Relaxed structures from a DFT study of C on As's site in InAs (F-43m)

They can include metastable forms, forms that only their symmetry keeps from distorting, and reference structures, such as a clean host or a free molecule. Many lattices were held, and may come from another functional.

A supercell with the defect (31 As, 1 C and 32 In atoms, charge -1), relaxed in r2SCAN:
64
Lattice="0 12.2627 0 -12.2627 0 0 0 0 12.2627" pbc="T T T"
In -6.155 0.001 0.002
In -3.042 3.063 0.001
In -12.261 6.107 0.002
In -6.162 6.1 0.014
In -9.199 9.22 0.002
In -3.036 9.227 0.014
In -12.037 0.225 0.226
In -9.423 2.839 0.226
C -10.728 1.534 1.531
As -4.596 1.534 1.531
As -7.727 4.535 1.507
As -10.728 7.665 1.531
As -4.597 7.665 1.531
As -1.467 10.795 1.507
As -1.467 4.535 1.556
As -7.727 10.795 1.556
In -9.423 0.225 2.839
In -12.037 2.839 2.84
In -3.042 0.001 3.064
In -6.155 3.063 3.064
In -9.199 6.107 3.064
In -3.036 6.101 3.052
In -12.261 9.22 3.064
In -6.162 9.226 3.052
As -7.727 1.509 4.532
As -1.467 1.558 4.533
As -10.753 4.535 4.533
As -10.704 10.795 4.533
As -4.595 4.593 4.59
As -7.67 7.666 4.59
As -1.524 7.664 4.59
As -4.598 10.738 4.59
In -12.261 0.001 6.108
In -6.162 0.013 6.101
In -9.198 3.063 6.108
In -3.036 3.05 6.101
In -12.249 6.1 6.101
In -6.134 6.128 6.129
In -9.211 9.226 6.101
In -3.063 9.199 6.129
As -10.728 1.534 7.663
As -4.597 1.533 7.663
As -7.669 4.592 7.664
As -1.525 4.592 7.661
As -10.728 7.665 7.663
As -4.597 7.665 7.663
As -7.67 10.737 7.661
As -1.524 10.738 7.664
In -9.199 0.001 9.221
In -3.036 0.013 9.227
In -12.261 3.063 9.221
In -6.162 3.05 9.227
In -9.211 6.1 9.227
In -3.063 6.127 9.2
In -12.249 9.226 9.227
In -6.134 9.199 9.2
As -4.599 4.592 10.735
As -7.67 7.664 10.735
As -1.525 7.666 10.735
As -4.596 10.737 10.735
As -1.467 1.509 10.792
As -7.727 1.557 10.793
As -10.704 4.535 10.793
As -10.753 10.795 10.793

A supercell with the defect (107 As, 1 C and 108 In atoms, charge -1), relaxed in r2SCAN:
216
Lattice="0 18.3941 0 -18.3941 0 0 0 0 18.3941" pbc="T T T"
In -6.121 0.01 0.009
In -9.207 3.056 0.01
In -12.313 6.081 0.015
In -6.125 6.126 0.003
In -15.338 9.187 0.009
In -9.208 9.186 0.007
In -3.06 9.192 0.003
In -18.385 12.274 0.009
In -12.268 12.268 0.003
In -6.119 12.275 0.007
In -9.203 15.334 0.003
In -3.015 15.379 0.013
In -18.162 0.232 0.23
In -15.56 2.834 0.231
C -16.862 1.532 1.534
As -10.752 1.532 1.533
As -4.576 1.533 1.533
As -13.87 4.524 1.511
As -7.664 4.593 1.533
As -16.861 7.641 1.533
As -10.755 7.639 1.526
As -4.573 7.639 1.54
As -13.801 10.73 1.533
As -7.664 10.73 1.533
As -1.528 10.73 1.533
As -16.861 13.818 1.533
As -10.755 13.821 1.54
As -4.573 13.821 1.526
As -7.664 16.866 1.533
As -1.459 16.935 1.507
As -1.459 4.525 1.556
As -13.869 16.934 1.556
In -15.559 0.232 2.833
In -18.162 2.835 2.833
In -9.206 0.01 3.056
In -12.296 3.07 3.07
In -6.121 3.056 3.056
In -15.324 6.097 3.07
In -9.202 6.126 3.063
In -3.015 6.081 3.052
In -18.384 9.187 3.056
In -12.267 9.191 3.062
In -6.119 9.186 3.058
In -15.338 12.273 3.056
In -9.208 12.274 3.058
In -3.06 12.269 3.063
In -6.125 15.334 3.063
In -12.313 15.379 3.052
In -0.002 15.365 3.068
In -3.029 18.391 3.068
As -13.869 1.509 4.525
As -1.459 1.558 4.525
As -16.884 4.525 4.525
As -16.836 16.935 4.525
As -7.664 1.533 4.594
As -10.737 4.594 4.594
As -4.587 4.59 4.59
As -13.8 7.657 4.593
As -7.663 7.66 4.594
As -1.524 7.653 4.59
As -16.861 10.73 4.594
As -10.734 10.731 4.594
As -4.594 10.729 4.594
As -13.804 13.806 4.59
As -7.665 13.8 4.594
As -1.526 13.803 4.592
As -10.741 16.869 4.59
As -4.59 16.867 4.592
In -12.313 0.014 6.08
In -6.124 0.003 6.126
In -15.324 3.07 6.096
In -9.202 3.063 6.126
In -3.015 3.053 6.081
In -18.38 6.081 6.08
In -12.265 6.129 6.129
In -6.123 6.123 6.122
In -15.332 9.191 6.125
In -9.197 9.197 6.127
In -3.056 9.189 6.122
In -18.391 12.269 6.126
In -12.271 12.271 6.122
In -6.13 12.264 6.126
In -9.205 15.337 6.122
In -3.061 15.332 6.127
In -15.341 15.379 6.081
In -0.002 18.391 6.095
As -16.861 1.533 7.642
As -10.755 1.525 7.638
As -4.572 1.54 7.639
As -16.869 7.639 7.638
As -16.854 13.821 7.638
As -13.8 4.594 7.657
As -7.663 4.594 7.66
As -1.524 4.59 7.654
As -10.731 7.663 7.664
As -4.595 7.661 7.661
As -13.801 10.731 7.66
As -7.664 10.73 7.662
As -1.528 10.729 7.66
As -10.733 13.799 7.661
As -4.597 13.797 7.662
As -13.804 16.869 7.653
As -7.665 16.866 7.66
As -1.527 16.867 7.656
In -15.338 0.009 9.187
In -9.208 0.008 9.185
In -3.06 0.003 9.191
In -18.384 3.056 9.187
In -12.268 3.062 9.19
In -6.119 3.058 9.185
In -15.332 6.126 9.19
In -9.197 6.126 9.197
In -3.056 6.123 9.189
In -18.386 9.186 9.185
In -12.268 9.196 9.196
In -6.129 9.195 9.194
In -15.336 12.275 9.185
In -9.199 12.265 9.195
In -3.06 12.264 9.196
In -18.391 15.334 9.191
In -12.271 15.337 9.189
In -6.13 15.334 9.196
As -13.8 1.532 10.73
As -7.664 1.533 10.73
As -1.528 1.533 10.73
As -16.861 4.593 10.73
As -10.734 4.593 10.731
As -4.594 4.594 10.729
As -13.801 7.66 10.731
As -7.664 7.662 10.73
As -1.528 7.66 10.729
As -16.861 10.73 10.73
As -10.732 10.73 10.73
As -4.596 10.73 10.729
As -13.8 13.799 10.728
As -7.664 13.798 10.73
As -1.528 13.8 10.731
As -16.861 16.866 10.73
As -10.734 16.866 10.729
As -4.594 16.866 10.731
In -18.384 0.01 12.273
In -12.268 0.003 12.268
In -6.12 0.008 12.274
In -15.337 3.056 12.273
In -9.208 3.058 12.274
In -3.06 3.063 12.268
In -18.391 6.126 12.268
In -12.272 6.122 12.271
In -6.131 6.126 12.263
In -15.336 9.186 12.274
In -9.199 9.195 12.265
In -3.061 9.197 12.263
In -18.386 12.274 12.274
In -12.268 12.263 12.263
In -6.129 12.265 12.264
In -15.331 15.334 12.268
In -9.197 15.333 12.263
In -3.057 15.337 12.27
As -16.861 1.533 13.818
As -10.755 1.54 13.821
As -4.573 1.525 13.821
As -13.804 4.589 13.808
As -7.666 4.593 13.8
As -1.528 4.594 13.803
As -16.854 7.639 13.821
As -10.734 7.66 13.799
As -4.598 7.664 13.796
As -13.801 10.728 13.8
As -7.664 10.73 13.797
As -1.528 10.731 13.8
As -16.869 13.821 13.821
As -10.731 13.796 13.796
As -4.595 13.799 13.799
As -13.801 16.866 13.802
As -7.663 16.866 13.8
As -1.524 16.869 13.807
In -9.203 0.004 15.334
In -6.125 3.062 15.334
In -9.205 6.122 15.337
In -3.063 6.129 15.331
In -18.391 9.191 15.333
In -12.272 9.188 15.337
In -6.131 9.197 15.333
In -15.332 12.269 15.333
In -9.198 12.263 15.333
In -3.057 12.271 15.337
In -12.265 15.331 15.33
In -6.123 15.337 15.337
In -3.015 0.014 15.378
In -12.313 3.051 15.379
In -0.004 3.07 15.362
In -15.343 6.081 15.379
In -18.38 15.379 15.378
In -15.324 18.39 15.362
As -7.664 1.533 16.867
As -1.459 1.509 16.935
As -13.869 1.555 16.935
As -16.839 4.524 16.935
As -10.742 4.589 16.87
As -4.592 4.594 16.866
As -13.804 7.652 16.87
As -7.665 7.659 16.866
As -1.528 7.657 16.866
As -16.862 10.73 16.866
As -10.734 10.728 16.866
As -4.595 10.731 16.866
As -13.8 13.802 16.866
As -7.663 13.799 16.866
As -1.525 13.807 16.869
As -16.884 16.934 16.935
As -10.737 16.866 16.866
As -4.588 16.869 16.869
In -3.031 3.07 18.389
In -0.004 6.097 18.389
In -15.323 15.363 18.389
In -12.296 18.39 18.39

A supercell with the defect (31 As, 1 C and 32 In atoms, charge -1), relaxed in HSE06 with r2SCAN's correction to the forces for the k-mesh:
64
Lattice="0 12.2189 0 -12.2189 0 0 0 0 12.2189" pbc="T T T"
In -6.132 0.002 0.002
In -3.03 3.053 0.001
In -12.217 6.086 0.001
In -6.139 6.079 0.014
In -9.165 9.188 0.002
In -3.025 9.194 0.015
In -11.994 0.224 0.225
In -9.392 2.827 0.227
C -10.692 1.526 1.524
As -4.58 1.529 1.526
As -7.699 4.519 1.503
As -1.461 4.519 1.55
As -10.689 7.638 1.526
As -4.581 7.637 1.526
As -7.699 10.757 1.55
As -1.463 10.755 1.504
In -9.391 0.226 2.827
In -11.992 2.827 2.827
In -3.024 6.079 3.04
In -6.139 9.193 3.04
In -3.032 0.001 3.054
In -6.133 3.053 3.053
In -9.165 6.085 3.053
In -12.217 9.187 3.054
As -7.699 1.505 4.516
As -1.462 1.551 4.517
As -10.713 4.518 4.516
As -10.667 10.756 4.517
As -4.579 4.576 4.574
As -7.642 7.639 4.574
As -1.519 7.635 4.575
As -4.583 10.698 4.575
In -6.14 0.013 6.079
In 0.001 0.001 6.086
In -3.025 3.04 6.079
In -9.165 3.053 6.085
In -12.205 6.077 6.079
In -6.112 6.107 6.107
In -9.179 9.194 6.079
In -3.052 9.166 6.107
As -10.69 1.528 7.635
As -4.581 1.528 7.635
As -7.642 4.576 7.637
As -1.52 4.575 7.634
As -10.69 7.637 7.635
As -4.58 7.638 7.636
As -7.643 10.699 7.634
As -1.52 10.698 7.638
In -9.165 0.001 9.188
In -3.025 0.014 9.194
In -6.139 3.04 9.194
In -12.216 3.053 9.188
In -9.178 6.079 9.194
In -3.052 6.106 9.167
In -12.204 9.193 9.194
In -6.112 9.166 9.167
As -4.582 4.576 10.697
As -7.642 7.636 10.697
As -1.519 7.64 10.697
As -4.579 10.699 10.697
As -1.462 1.505 10.753
As -7.699 1.552 10.754
As -10.666 4.52 10.754
As -10.713 10.755 10.754

A supercell with the defect (31 As, 1 C and 32 In atoms, charge -1), relaxed in PBEsol with r2SCAN's correction to the forces for the k-mesh:
64
Lattice="0 12.2452 0 -12.2452 0 0 0 0 12.2452" pbc="T T T"
In -6.147 0.001 0.002
In -3.036 3.06 0.001
In -12.243 6.098 0.002
In -6.154 6.091 0.015
In -9.185 9.208 0.002
In -3.031 9.214 0.015
In -12.016 0.227 0.226
In -9.413 2.831 0.229
C -10.714 1.53 1.529
As -4.589 1.531 1.529
As -7.719 4.525 1.503
As -10.713 7.654 1.53
As -4.591 7.654 1.53
As -1.462 10.782 1.502
As -1.462 4.526 1.557
As -7.719 10.782 1.557
In -9.411 0.228 2.832
In -12.016 2.833 2.832
In -3.03 6.092 3.047
In -6.153 9.214 3.047
In -3.035 0.002 3.06
In -6.147 3.058 3.059
In -9.185 6.097 3.06
In -12.242 9.209 3.059
As -7.719 1.504 4.523
As -1.462 1.56 4.524
As -10.741 4.525 4.524
As -10.685 10.783 4.524
As -4.59 4.585 4.583
As -7.66 7.655 4.584
As -1.522 7.653 4.583
As -4.591 10.723 4.583
In -12.243 0.002 6.097
In -6.153 0.014 6.092
In -3.032 3.047 6.092
In -9.185 3.059 6.097
In -12.232 6.091 6.092
In -6.126 6.12 6.12
In -9.199 9.214 6.092
In -3.059 9.187 6.12
As -10.713 1.531 7.652
As -4.591 1.531 7.652
As -7.66 4.585 7.653
As -1.523 4.585 7.651
As -10.714 7.653 7.652
As -4.59 7.653 7.652
As -7.659 10.722 7.651
As -1.522 10.723 7.653
In -9.185 0.001 9.209
In -3.031 0.014 9.214
In -6.153 3.046 9.214
In -12.243 3.059 9.208
In -9.199 6.091 9.215
In -3.058 6.119 9.188
In -12.231 9.214 9.214
In -6.125 9.186 9.186
As -4.592 4.585 10.721
As -7.659 7.652 10.72
As -1.522 7.655 10.721
As -4.589 10.722 10.721
As -1.462 1.504 10.78
As -7.719 1.558 10.781
As -10.687 4.525 10.781
As -10.74 10.781 10.78
